Relaxed structures from a DFT study of Si on O's site in BaTiO3 (P4mm)

They can include metastable forms and reference structures, such as a clean host or a free molecule. Learned potentials proposed many of the starting structures, and made any amorphous part.

A periodic cell (12 Ba, 35 O, 1 Si and 12 Ti atoms, charge -2), relaxed in HSE06:
60
Lattice="-3.972 -7.944 -4.1134 3.972 -7.944 4.1134 -7.944 3.972 4.1134" pbc="T T T"
Ti -5.899 -5.967 -2.146
O -1.974 -11.942 -2.018
O -3.921 -9.938 -2.038
O -5.958 -7.915 -2.027
O -7.954 -5.953 -2.012
Ti -1.99 -5.955 -1.879
O -1.971 -8.017 -1.846
O -4.044 -5.947 -1.84
O -1.975 -3.907 -1.829
Ba -0.091 -11.827 -0.032
Ba -4.001 -7.965 -0.015
Ba -7.853 -4.065 -0.02
Ba -4.014 -3.932 0.033
Ba -0.11 -0.1 -0.03
O -1.926 -13.887 0.135
O -1.954 -9.93 0.11
O -9.905 -5.892 0.123
O -5.961 -5.942 0.126
O -6.024 -1.984 0.14
O -2.001 -1.979 0.116
O -1.976 -5.97 0.2
Ti -6.034 -9.938 1.84
O -3.912 -9.931 1.938
Ti -2.075 -9.928 1.949
Ti -5.968 -6.019 1.946
Ti 1.938 -10.003 2.029
O -5.961 -7.911 1.951
Ti -1.964 -5.961 2.015
Ti -9.957 -5.889 1.983
Ti -6.05 -1.982 2.006
Ti -2.063 -2.005 2.034
O -1.975 -11.897 2.113
O 0.035 -9.923 2.133
O -1.97 -7.958 2.128
O 1.992 -7.903 2.105
O -7.91 -5.96 2.114
O -3.97 -5.963 2.128
O -0.007 -5.96 2.116
O -5.948 -3.961 2.131
O -1.984 -3.987 2.099
O -3.948 -1.986 2.088
O -5.944 -0.006 2.115
O -7.889 -1.983 2.26
O -1.96 -1.981 3.974
Ba -4.005 0.025 4.049
Si -5.944 -9.941 4.131
Ba 0.006 -7.958 4.105
Ba -3.892 -7.85 4.111
Ba -7.909 -4.016 4.142
Ba -4.017 -4.004 4.069
Ba 0.022 -3.978 4.057
Ba -7.917 0.053 4.138
O -1.947 -5.971 4.193
O -5.974 -1.982 4.199
O -5.957 -6.018 4.278
Ti -1.968 -5.898 6.047
O -1.982 -4.01 6.033
Ti -5.93 -1.989 6.029
O -4.003 -1.99 6.021
O -3.926 -5.956 6.22

A periodic cell (12 Ba, 35 O, 1 Si and 12 Ti atoms, charge +1, net moment 1 μB), relaxed in HSE06:
60
Lattice="-3.972 -7.944 -4.1134 3.972 -7.944 4.1134 -7.944 3.972 4.1134" pbc="T T T"
O -3.843 -5.917 -2.291
Ti -6.027 -5.96 -2.249
O -3.944 -9.92 -2.08
O -5.9 -7.917 -2.066
O -7.854 -5.941 -2.044
O -1.931 -8.088 -1.921
Ti -1.564 -6.365 -1.54
Ba -0.29 -11.61 -0.245
Ba -7.912 -3.984 -0.062
Ba -3.947 -4.009 -0.096
Ba -4.021 -7.981 -0.002
O -9.956 -5.942 0.014
O -2.008 -13.866 0.056
O -5.95 -9.895 0.106
Ba 0.123 -8.068 0.147
O -5.872 -5.939 0.071
O -1.978 -2.054 0.087
O -5.93 -2.021 0.121
O -2.086 -9.866 0.221
O -2.027 -5.93 0.243
Ti -9.98 -5.993 1.808
Ti -6.028 -9.894 1.915
Ti -5.92 -5.948 1.893
Ti -5.839 -1.993 1.928
Ti -1.974 -2.034 1.9
Ti -2.052 -9.942 2.021
O -7.958 -5.939 1.983
O 1.923 -3.937 2.017
O -1.986 -11.895 2.095
O 0.016 -9.956 2.107
O -7.996 -9.863 2.079
O 1.987 -7.975 2.093
O -5.965 -7.889 2.054
O -3.953 -5.977 2.144
Ti -1.977 -5.989 2.109
O 0.009 -5.959 2.112
O -5.873 -4.005 2.099
O -1.946 -3.934 2.136
O -3.906 -2.002 2.09
O -5.934 -0.104 2.097
O -5.998 -11.757 2.179
O -4 -9.875 2.207
O -1.959 -7.926 2.179
O -7.782 -2.137 2.212
Ba -3.933 0.01 4.014
Ba 0.011 -7.957 4.07
Ba -3.923 -7.905 4.08
Ba -3.959 -3.973 4.066
Ba -0.042 -3.95 4.091
Ba -7.913 -0.013 4.086
O -5.979 -5.971 4.228
O -1.98 -5.926 4.185
O -5.936 -2.013 4.256
Si -6.513 -9.389 4.949
O -5.968 -8.143 6.011
Ti -5.944 -5.94 6.032
Ti -5.954 -1.976 6.041
Ti -2.002 -5.967 6.089
O -4.076 -6.029 6.211
Ba -4.051 -4.01 8.119

A periodic cell (12 Ba, 35 O, 1 Si and 12 Ti atoms, charge +4), relaxed in DD-RSH-CAM:
60
Lattice="-3.972 -7.944 -4.1134 3.972 -7.944 4.1134 -7.944 3.972 4.1134" pbc="T T T"
O -4.079 -5.67 -2.366
Ti -6.053 -5.942 -2.313
O -5.921 -7.79 -2.119
Ba -0.289 -11.648 -0.231
Ba -4.02 -7.961 -0.053
Ba -7.921 -3.958 -0.132
Ba -3.941 -3.937 -0.138
O -5.911 -5.896 0.05
O -1.956 -1.987 0.041
O -5.984 -9.795 0.143
O -5.933 -1.934 0.087
O -2.069 -9.83 0.162
Ba 0.212 -8.139 0.225
O -1.995 -5.973 0.156
Ti -10.019 -6.021 1.769
Ti -5.917 -5.643 1.845
Ti -1.978 -2.043 1.843
Ti -5.971 -10.123 1.926
Ti -5.811 -1.897 1.855
Ti -1.967 -9.943 1.956
O -7.789 -6.035 2
O -5.876 -3.87 2.016
O -3.921 -1.901 2.026
O 0.022 -1.943 1.988
O -5.92 0.06 2.027
O -2.109 -11.805 2.055
O -0.089 -9.886 2.066
O -4.149 -9.791 2.124
O -2.003 -7.861 2.136
O -4.1 -6.053 2.079
Ti -1.899 -6.056 2.087
O -0.071 -5.952 2.061
O -9.817 -4.153 2.064
O -2.001 -3.863 2.059
O -7.734 -1.982 2.118
Ti -9.274 -2.603 2.704
O -6.206 -9.452 3.845
Ba 0.065 -7.948 4.008
Ba -3.933 -3.925 3.993
Ba -0.019 -3.917 4.004
Ba -3.927 0.053 3.974
Ba -3.929 -7.908 4.05
O 1.881 -5.876 4.121
Ba -7.915 0.015 4.062
O -5.971 1.997 4.111
O -5.909 -5.9 4.201
O -2 -5.915 4.153
O -5.947 -1.973 4.216
Si -6.543 -9.273 5.417
O -6.114 -7.82 5.993
Ti -1.946 -6.014 5.99
Ti -5.815 -5.885 6.008
Ti -5.87 -1.948 5.991
O -0.055 -5.898 6.13
O -4.026 -1.893 6.125
O -6.017 0.043 6.103
O -3.977 -5.976 6.167
O -5.92 -3.965 6.184
O -2.03 -3.957 6.177
Ba -4.028 -3.949 8.148

A periodic cell (12 Ba, 35 O, 1 Si and 12 Ti atoms, charge +3, net moment 1 μB), relaxed in DD-RSH-CAM:
60
Lattice="-3.972 -7.944 -4.1134 3.972 -7.944 4.1134 -7.944 3.972 4.1134" pbc="T T T"
Ti -6.072 -5.99 -2.256
O -3.897 -5.862 -2.189
O -3.938 -9.89 -2.099
O -5.92 -7.852 -2.077
Ti -1.497 -6.407 -1.5
Ba -0.325 -11.605 -0.308
Ba -7.927 -4.019 -0.094
Ba -3.952 -4.029 -0.052
Ba -4.026 -7.994 -0.024
O -9.948 -5.931 0.01
O -1.995 -13.846 0.062
O -5.956 -9.899 0.065
O -5.904 -5.955 0.099
O -5.927 -2.023 0.132
O -1.954 -2.026 0.07
O -2.064 -9.858 0.231
Ba 0.142 -8.108 0.167
O -1.945 -6.01 0.221
Ti -6.053 -9.933 1.838
Ti -10.023 -5.986 1.781
Ti -5.977 -6.019 1.885
Ti -5.819 -2.125 1.919
Ti -1.976 -2.072 1.887
Ti -2.104 -10.002 2.02
O -7.91 -5.926 1.996
O -9.941 -0.145 1.999
O -3.942 -13.861 2.053
O -1.998 -11.87 2.097
O -5.975 -11.779 2.134
O 0.084 -9.954 2.108
O -7.937 -9.857 2.101
O 2.018 -7.979 2.089
O -5.95 -7.9 2.086
Ti -2.021 -6.078 2.138
O -3.903 -5.978 2.118
O 0.058 -5.968 2.11
O -9.847 -4.096 2.136
O -5.859 -3.971 2.093
O -1.946 -3.891 2.087
O -3.929 -1.969 2.066
O -5.926 0.069 2.07
O -3.991 -9.885 2.184
O -1.948 -7.906 2.202
O -7.769 -2.072 2.18
Ba -3.959 -0.006 3.997
Ba 0.011 -7.976 4.082
Ba -3.954 -7.935 4.076
Ba -3.967 -4.004 4.073
Ba -0.052 -3.972 4.066
Ba -7.917 -0.008 4.098
O -1.981 -5.93 4.184
O -5.952 -5.99 4.274
O -5.926 -2.01 4.257
Si -6.637 -9.246 5.158
Ti -6 -1.98 6.037
Ti -2.059 -6.053 6.056
Ti -6.001 -5.908 6.076
O -6.01 0.056 6.101
O -3.927 -5.991 6.194
Ba -4.039 -3.984 8.113

A periodic cell (12 Ba, 35 O, 1 Si and 12 Ti atoms, charge +2), relaxed in DD-RSH-CAM:
60
Lattice="-3.972 -7.944 -4.1134 3.972 -7.944 4.1134 -7.944 3.972 4.1134" pbc="T T T"
Ti -6.04 -5.989 -2.257
O -3.944 -5.831 -2.234
O -3.941 -9.897 -2.095
O -5.92 -7.844 -2.076
O -1.895 -8.111 -1.951
Ti -1.476 -6.435 -1.491
Ba -0.314 -11.648 -0.267
Ba -7.934 -4.023 -0.088
Ba -3.952 -4.038 -0.089
Ba -4.035 -7.994 -0.027
O -9.949 -5.935 0.016
O -2.015 -13.856 0.058
O -5.95 -9.889 0.074
O -5.895 -5.94 0.08
O -5.919 -2.015 0.128
O -1.952 -2.033 0.076
O -2.077 -9.859 0.235
Ba 0.13 -8.118 0.169
O -1.988 -5.965 0.239
Ti -10.035 -6.005 1.795
Ti -6.074 -9.928 1.87
Ti -5.995 -6.02 1.876
Ti -5.826 -2.135 1.925
Ti -1.994 -2.08 1.897
Ti -2.121 -9.994 2.024
O -5.939 -7.873 2.042
O -7.882 -5.936 2
O -3.945 -13.853 2.063
O -2.013 -11.849 2.101
O -7.941 -9.856 2.069
O 0.087 -9.944 2.109
Ti -2.044 -6.075 2.113
O -3.902 -5.97 2.136
O 0.063 -5.967 2.098
O -5.841 -3.958 2.088
O -1.95 -3.885 2.103
O -3.916 -1.957 2.076
O -5.918 0.079 2.068
O -5.976 -11.758 2.154
O -3.986 -9.875 2.202
O -1.952 -7.898 2.198
O -7.741 -2.064 2.173
Ba -3.964 -0.003 4.004
Ba 0.017 -7.978 4.077
Ba -3.962 -7.936 4.077
Ba -3.965 -4.003 4.088
Ba -0.058 -3.975 4.081
Ba -7.921 -0.021 4.09
O -1.972 -5.926 4.194
O -5.927 -2.01 4.242
O -5.946 -5.977 4.263
Si -6.555 -9.325 5.128
Ti -6.012 -2.009 6.031
O -5.983 -8.027 6.083
Ti -2.042 -6.059 6.058
Ti -6.005 -5.966 6.06
O -6.005 0.051 6.111
O -3.922 -5.988 6.198
O -5.918 -3.989 6.205
Ba -4.038 -3.983 8.119

A periodic cell (12 Ba, 35 O, 1 Si and 12 Ti atoms, charge +1, net moment 1 μB), relaxed in DD-RSH-CAM:
60
Lattice="-3.972 -7.944 -4.1134 3.972 -7.944 4.1134 -7.944 3.972 4.1134" pbc="T T T"
Ti -5.925 -6.004 -2.181
O -3.904 -9.956 -2.053
O -5.991 -7.919 -2.018
O -7.965 -5.913 -1.993
O -1.966 -8.042 -1.922
O -3.99 -5.992 -1.937
Ti -2.002 -5.964 -1.867
Ba -3.982 -7.982 -0.083
Ba -0.059 -11.857 -0.021
Ba -7.764 -4.143 0.005
Ba -3.991 -3.952 -0.048
Ba -0.033 -3.959 0.006
Ba -0.205 -0.152 0.038
O -1.944 -13.914 0.136
O -1.94 -9.95 0.109
O -9.902 -5.977 0.107
O -1.977 -6.017 0.121
O -5.901 -5.931 0.123
O -2.009 -2.044 0.12
O -5.997 -2.008 0.168
Ti -6.156 -9.703 1.721
Ti -2.094 -9.97 1.914
O -5.944 -7.868 1.932
Ti -5.978 -5.982 1.927
Ti -10 -5.917 1.946
O -3.873 -9.863 1.967
Ti -2.023 -6.012 1.972
Ti -6.046 -2.09 1.974
Ti -2.108 -2.086 1.999
O -1.964 -11.895 2.09
O 0.106 -9.962 2.102
O 2.013 -7.992 2.084
O -1.928 -7.909 2.144
O -7.849 -5.969 2.085
O -3.902 -5.972 2.118
O 0.026 -5.964 2.101
O -5.908 -3.975 2.128
O -1.981 -4.003 2.071
O 1.982 -4.02 2.104
O -3.955 -2.01 2.107
O -9.89 -0.159 2.062
O -5.954 0.004 2.09
O -7.886 -2.046 2.207
O -5.96 -11.415 2.725
Si -5.907 -10.222 3.942
O -1.933 -2.062 4.004
Ba -4.022 0.044 4.001
Ba -0.009 -7.968 4.071
Ba -3.934 -7.902 4.059
Ba -7.942 -4.032 4.111
Ba -4.013 -4.028 4.078
Ba 0.009 -4.007 4.071
O -5.988 -1.982 4.212
O -5.914 -6.007 4.256
O -1.976 -5.875 4.332
Ti -6.024 -1.918 6.003
O -3.991 -1.898 6.005
Ti -2.001 -6.146 6.141
Ti -6.01 -5.907 6.067
O -3.891 -5.944 6.259

A periodic cell (12 Ba, 35 O, 1 Si and 12 Ti atoms), relaxed in DD-RSH-CAM:
60
Lattice="-3.972 -7.944 -4.1134 3.972 -7.944 4.1134 -7.944 3.972 4.1134" pbc="T T T"
Ti -5.914 -5.961 -2.193
O -3.881 -9.912 -2.053
O -7.951 -5.97 -2
Ti -2.003 -5.92 -1.935
O -1.985 -3.907 -1.898
O -4.106 -5.938 -1.832
Ba -0.199 -11.77 0.029
Ba -3.993 -7.926 -0.04
Ba -0.03 -7.931 0.02
Ba -7.883 -4.02 -0.049
Ba -4.022 -3.924 -0.017
Ba 0.002 -3.913 0.002
O -1.936 -13.888 0.119
O -1.989 -9.868 0.124
O -9.883 -5.919 0.122
O -1.988 -1.983 0.124
O -2.008 -5.937 0.154
O -6.008 -1.968 0.161
O -5.99 -6.101 0.318
Ti -6.005 -10.172 1.737
O -3.937 -10.007 1.929
Ti -2.104 -9.896 1.94
Ti -9.956 -5.941 1.92
Ti -1.959 -5.923 1.964
Ti -6.041 -1.897 2.002
Ti -2.082 -1.942 1.975
O -2 -11.909 2.122
O 0.044 -9.92 2.103
O -1.997 -7.958 2.106
O -9.901 -7.934 2.064
O 1.98 -7.91 2.086
O -0.018 -5.965 2.063
Ti -5.974 -5.792 2.08
O -5.954 -3.991 2.118
O -1.987 -4.01 2.105
O -9.919 -3.882 2.056
O -3.934 -1.994 2.086
O -5.91 -0.003 2.125
O -1.999 0.002 2.059
O -7.918 -5.962 2.176
O -4.005 -6 2.164
O -7.837 -1.949 2.255
O -5.969 -8.451 2.743
Si -5.969 -9.67 3.987
Ba 0.023 -7.957 4.038
Ba -3.993 -4.02 4.033
Ba 0.052 -4.004 3.977
O -1.946 -1.939 3.999
Ba 3.907 -8.024 4.054
Ba -3.807 -7.807 4.146
Ba -3.983 0.03 4.075
O -5.961 -5.954 4.247
O -1.911 -5.993 4.208
O -5.948 -1.996 4.192
Ti -1.923 -5.966 6.029
O -1.966 -4.067 6.033
O -3.992 -2.085 5.992
Ti -5.907 -2.031 5.986
Ti -6.004 -6.004 6.085
O -3.918 -5.964 6.192

A periodic cell (12 Ba, 35 O, 1 Si and 12 Ti atoms, charge -1, net moment 1 μB), relaxed in DD-RSH-CAM:
60
Lattice="-3.972 -7.944 -4.1134 3.972 -7.944 4.1134 -7.944 3.972 4.1134" pbc="T T T"
Ti -5.941 -5.98 -2.161
O -1.955 -11.963 -2.01
O -3.905 -9.953 -2.042
O -5.94 -7.905 -2.013
O -7.9 -5.945 -2.013
O -3.977 -5.948 -1.882
O -1.958 -8.07 -1.84
Ti -2.037 -5.948 -1.79
O -1.966 -3.846 -1.814
Ba -0.103 -11.829 -0.03
Ba -3.995 -7.97 -0.017
Ba 0.016 -7.992 0.018
Ba -7.843 -4.088 -0.032
Ba -4.021 -3.932 0.029
Ba 0.015 -3.915 0.015
Ba -0.118 -0.097 -0.032
O -1.951 -9.954 0.148
O -9.896 -5.9 0.119
O -5.937 -5.947 0.145
O -1.914 -13.889 0.154
O -1.955 -5.968 0.239
O -6.019 -1.987 0.162
O -1.991 -1.951 0.153
Ti -6.091 -9.936 1.768
Ti -5.994 -6.02 1.945
Ti 1.902 -9.99 2.012
O -3.904 -9.931 1.982
Ti -2.086 -9.934 1.96
O -5.954 -7.937 1.968
Ti -1.999 -5.965 2.033
Ti -9.979 -5.891 1.965
Ti -6.069 -1.981 1.985
Ti -2.075 -2.018 2.015
O -1.953 -11.9 2.132
O 0.044 -9.905 2.138
O -1.968 -7.949 2.148
O 2.008 -7.895 2.118
O -7.877 -5.979 2.107
O -3.941 -5.965 2.141
O 0.024 -5.957 2.133
O -5.951 -3.963 2.123
O -1.985 -3.977 2.115
O -3.94 -1.984 2.108
O -5.941 -0.001 2.107
O -7.903 -1.976 2.234
O -1.929 -1.973 3.999
Ba -4.028 0.036 4.032
Si -5.919 -9.945 4.131
Ba -0.009 -7.952 4.105
Ba -3.889 -7.829 4.114
Ba -4.049 -4.01 4.057
Ba 0.018 -3.978 4.059
O -1.946 -5.965 4.215
O -5.981 -1.985 4.224
O -5.957 -6.009 4.278
O -1.971 -3.987 6.049
Ti -6.001 -1.984 6.026
O -3.951 -1.993 6.035
Ti -2.007 -5.895 6.051
O -3.882 -5.938 6.216

A periodic cell (12 Ba, 35 O, 1 Si and 12 Ti atoms, charge -2), relaxed in DD-RSH-CAM:
60
Lattice="-3.972 -7.944 -4.1134 3.972 -7.944 4.1134 -7.944 3.972 4.1134" pbc="T T T"
Ti -5.898 -5.967 -2.143
O -1.97 -11.948 -2.02
O -3.915 -9.939 -2.032
O -5.962 -7.914 -2.022
O -7.959 -5.949 -2.017
Ti -1.99 -5.954 -1.879
O -1.967 -8.022 -1.834
O -4.05 -5.945 -1.831
O -1.974 -3.9 -1.815
Ba -0.094 -11.826 -0.036
Ba -3.995 -7.96 -0.026
Ba -7.852 -4.066 -0.028
Ba -4.013 -3.932 0.028
Ba -0.114 -0.106 -0.032
O -1.95 -9.932 0.122
O -9.905 -5.888 0.146
O -5.963 -5.94 0.132
O -2.003 -1.977 0.139
O -1.923 -13.888 0.153
O -1.977 -5.969 0.205
O -6.024 -1.985 0.162
Ti -6.043 -9.942 1.839
O -3.902 -9.931 1.925
Ti -2.073 -9.929 1.941
O -5.965 -7.907 1.933
Ti -5.971 -6.019 1.934
Ti 1.937 -10.005 2.032
Ti -1.964 -5.962 2.006
Ti -9.957 -5.885 1.984
Ti -6.054 -1.98 2.007
Ti -2.066 -2.006 2.039
O -1.976 -11.894 2.112
O 0.041 -9.921 2.137
O -1.969 -7.958 2.124
O 1.994 -7.898 2.106
O -7.904 -5.962 2.113
O -3.971 -5.966 2.124
O -0.008 -5.961 2.112
O -5.949 -3.96 2.129
O -1.986 -3.989 2.102
O -3.945 -1.987 2.095
O -5.944 -0.006 2.113
O -7.883 -1.981 2.274
Ba 0.025 -3.983 4.046
O -1.958 -1.98 3.978
Ba -4.013 0.034 4.037
Si -5.95 -9.94 4.135
Ba 0.006 -7.958 4.099
Ba -3.887 -7.848 4.105
Ba -7.909 -4.015 4.137
Ba -4.024 -4.013 4.057
Ba -7.918 0.056 4.135
O -1.945 -5.974 4.195
O -5.972 -1.983 4.207
O -5.957 -6.022 4.3
Ti -1.969 -5.9 6.03
O -1.986 -4.014 6.013
Ti -5.933 -1.989 6.019
O -4.004 -1.99 6.004
O -3.919 -5.955 6.219

A periodic cell (12 Ba, 35 O, 1 Si and 12 Ti atoms, charge +1, net moment 1 μB), relaxed in DD-RSH-CAM:
60
Lattice="-3.972 -7.944 -4.1134 3.972 -7.944 4.1134 -7.944 3.972 4.1134" pbc="T T T"
Ti -6.027 -5.953 -2.25
O -3.859 -5.904 -2.249
O -3.94 -9.922 -2.095
O -5.901 -7.91 -2.072
O -7.847 -5.936 -2.051
O -1.929 -8.106 -1.937
Ti -1.546 -6.399 -1.525
Ba -0.291 -11.605 -0.267
Ba -7.903 -3.981 -0.073
Ba -3.947 -4.01 -0.081
Ba -4.019 -7.988 -0.002
O -1.991 -13.86 0.06
O -5.947 -9.894 0.099
O -5.875 -5.941 0.07
O -5.932 -2.026 0.121
O -1.982 -2.044 0.097
O -2.084 -9.866 0.237
Ba 0.125 -8.08 0.151
O -2.007 -5.947 0.252
Ti -9.983 -5.998 1.785
Ti -6.029 -9.889 1.896
Ti -5.922 -5.946 1.879
Ti -5.842 -1.993 1.922
Ti -1.975 -2.036 1.9
Ti -2.041 -9.94 2.025
O -7.959 -5.948 1.963
O 1.925 -3.935 2.003
O -1.984 -11.896 2.095
O -7.984 -9.859 2.068
O 0.007 -9.95 2.114
O 1.986 -7.972 2.097
O -5.964 -7.888 2.05
O -3.948 -5.981 2.135
Ti -1.978 -5.999 2.117
O 0.018 -5.96 2.117
O -5.874 -4.021 2.097
O -1.945 -3.929 2.128
O -3.91 -2.006 2.086
O -5.937 -0.12 2.089
O -5.995 -11.745 2.171
O -3.999 -9.873 2.205
O -1.959 -7.92 2.19
O -7.773 -2.147 2.207
Ba -3.93 0.007 4
Ba 0.014 -7.953 4.077
Ba -3.935 -7.906 4.075
Ba -3.96 -3.979 4.056
Ba -0.034 -3.946 4.087
Ba -7.921 -0.017 4.079
O -5.985 2 4.109
O -5.983 -5.975 4.246
O -1.981 -5.927 4.172
O -5.937 -2.02 4.269
Si -6.539 -9.355 5.021
O -5.989 -8.112 6.046
Ti -5.944 -5.937 6.042
Ti -5.96 -1.979 6.044
Ti -2.006 -5.96 6.088
O -4.088 -6.022 6.213
Ba -4.053 -3.997 8.12

A periodic cell (12 Ba, 36 O and 12 Ti atoms), relaxed in DD-RSH-CAM:
60
Lattice="-3.972 -7.944 -4.1134 3.972 -7.944 4.1134 -7.944 3.972 4.1134" pbc="T T T"
Ti -5.931 -6.023 -2.175
O -1.995 -11.915 -2
O -3.96 -9.92 -1.998
O -5.959 -7.894 -1.993
O -1.986 -7.935 -1.998
O -7.97 -5.957 -2.006
O -3.984 -5.954 -2.002
O -1.996 -3.972 -1.998
Ba -3.96 -7.953 -0.042
Ba -7.945 -3.979 -0.038
Ba -3.966 -3.989 -0.039
O -5.959 -9.931 0.141
O -1.985 -9.934 0.149
O -5.961 -5.954 0.141
O -1.991 -5.964 0.148
O -1.989 -13.902 0.15
O -9.932 -5.963 0.154
O -5.965 -1.983 0.151
O -1.991 -1.984 0.154
Ti -1.937 -10.003 1.94
Ti -5.908 -9.905 1.932
Ti -9.931 -5.983 1.941
Ti -1.949 -6.034 1.939
Ti -5.942 -5.932 1.933
Ti -1.987 -2.055 1.947
Ti -9.924 -2.012 1.942
Ti -5.958 -1.966 1.936
O -5.977 -11.939 2.116
O -1.998 -11.882 2.118
O -4.012 -9.935 2.111
O -0.038 -9.933 2.111
O -5.972 -7.977 2.107
O -2.004 -7.908 2.11
O 1.972 -7.943 2.118
O -7.949 -5.959 2.114
O -4 -5.956 2.111
O -0.04 -5.951 2.113
O -5.963 -3.982 2.111
O -1.995 -3.919 2.117
O -7.944 -1.99 2.111
O -3.974 -1.981 2.108
O -5.969 -0.004 2.114
Ba -7.93 -7.96 4.056
Ba 0.007 -7.961 4.068
Ba -3.973 -7.945 4.065
Ba -7.93 -3.984 4.068
Ba -3.965 -3.981 4.068
Ba 0.008 -3.982 4.069
Ba -7.943 -0.016 4.073
Ba -3.968 -0.005 4.075
O -5.962 -9.939 4.27
O -5.965 -5.968 4.269
O -1.993 -5.959 4.254
O -5.964 -1.992 4.262
Ti -1.947 -5.942 6.043
Ti -5.912 -2.011 6.05
Ti -5.916 -5.979 6.055
O -4.011 -5.966 6.223
O -4.016 -2.003 6.222
Ba -3.964 -3.99 8.183

A periodic cell (12 Ba, 35 O, 1 Si and 12 Ti atoms, charge +2), relaxed in HSE06:
60
Lattice="-3.972 -7.944 -4.1134 3.972 -7.944 4.1134 -7.944 3.972 4.1134" pbc="T T T"
Ti -6.035 -5.991 -2.256
O -3.879 -5.873 -2.284
O -3.948 -9.889 -2.077
O -5.918 -7.857 -2.071
O -1.888 -8.078 -1.913
Ti -1.528 -6.357 -1.532
Ba -0.32 -11.631 -0.246
Ba -7.939 -4.004 -0.073
Ba -3.951 -4.035 -0.11
Ba -4.04 -7.989 -0.026
O -9.948 -5.922 0.039
O -2.017 -13.859 0.053
O -5.954 -9.898 0.091
O -5.886 -5.937 0.077
O -1.96 -2.053 0.08
O -5.915 -2.009 0.13
O -2.087 -9.859 0.218
Ba 0.11 -8.091 0.152
O -2.011 -5.934 0.244
Ti -10.032 -5.99 1.825
Ti -6.081 -9.926 1.897
Ti -5.993 -6.02 1.888
Ti -5.827 -2.123 1.932
Ti -1.994 -2.078 1.905
Ti -2.118 -9.984 2.021
O -5.94 -7.883 2.05
O -7.888 -5.923 2.007
O 1.937 -3.918 2.007
O -3.943 -13.855 2.069
O -1.995 -11.865 2.097
O 0.087 -9.962 2.1
O -7.948 -9.864 2.08
Ti -2.054 -6.048 2.098
O 0.061 -5.962 2.097
O -5.843 -3.961 2.094
O -1.948 -3.904 2.123
O -3.915 -1.956 2.087
O -5.914 0.07 2.086
O -5.98 -11.796 2.159
O -3.985 -9.884 2.206
O -1.945 -7.91 2.185
O -3.912 -5.97 2.153
O -7.755 -2.069 2.194
Ba -3.959 0.004 4.016
Ba 0.015 -7.974 4.074
Ba -3.938 -7.935 4.082
Ba -3.97 -3.991 4.092
Ba -0.058 -3.967 4.09
Ba -7.908 -0.004 4.091
O -5.953 -5.979 4.244
O -1.973 -5.925 4.208
O -5.925 -2.004 4.239
Si -6.524 -9.368 4.986
O -5.948 -8.114 6.042
Ti -5.995 -5.964 6.04
Ti -6.018 -2.002 6.037
Ti -2.033 -6.041 6.063
O -3.94 -5.997 6.197
O -5.926 -4.003 6.198
Ba -4.048 -4.006 8.122

A periodic cell (12 Ba, 35 O, 1 Si and 12 Ti atoms, charge +2), relaxed in DD-RSH-CAM:
60
Lattice="-3.972 -7.944 -4.1134 3.972 -7.944 4.1134 -7.944 3.972 4.1134" pbc="T T T"
Ti -6.046 -5.98 -2.252
O -3.887 -5.864 -2.231
O -3.942 -9.903 -2.091
O -5.918 -7.852 -2.073
O -1.889 -8.108 -1.939
Ti -1.505 -6.411 -1.512
Ba -0.313 -11.632 -0.259
Ba -7.936 -4.015 -0.089
Ba -3.948 -4.036 -0.104
Ba -4.035 -7.995 -0.031
O -9.95 -5.933 0.025
O -2.01 -13.852 0.063
O -5.951 -9.899 0.083
O -5.89 -5.94 0.078
O -5.923 -2.014 0.129
O -1.957 -2.04 0.085
O -2.079 -9.859 0.245
Ba 0.124 -8.099 0.166
O -1.989 -5.961 0.249
Ti -10.028 -5.997 1.799
Ti -6.077 -9.922 1.877
Ti -5.982 -6.019 1.876
Ti -5.834 -2.128 1.921
Ti -1.992 -2.078 1.9
Ti -2.119 -9.985 2.03
O -5.94 -7.883 2.036
O -7.886 -5.934 1.996
O -3.94 -13.857 2.059
O -2.005 -11.865 2.1
O -5.982 -11.778 2.147
O -7.953 -9.864 2.067
O 0.087 -9.945 2.108
O 2.017 -7.973 2.089
Ti -2.04 -6.058 2.099
O -3.914 -5.972 2.138
O 0.054 -5.964 2.105
O -5.846 -3.964 2.081
O -1.95 -3.899 2.111
O -3.921 -1.965 2.074
O -5.921 0.075 2.074
O -3.991 -9.881 2.199
O -1.954 -7.909 2.197
O -7.748 -2.078 2.194
Ba -3.957 -0.001 4.002
Ba 0.013 -7.97 4.075
Ba -3.955 -7.924 4.071
Ba -3.969 -3.997 4.079
Ba -0.055 -3.969 4.082
Ba -7.915 -0.009 4.084
O -1.979 -5.923 4.21
O -5.93 -2.009 4.249
O -5.954 -5.97 4.263
Si -6.538 -9.33 5.083
Ti -6.008 -1.992 6.034
O -5.96 -8.066 6.079
Ti -2.045 -6.047 6.06
Ti -5.997 -5.949 6.057
O -6.008 0.045 6.111
O -3.932 -5.989 6.195
Ba -4.047 -3.983 8.122
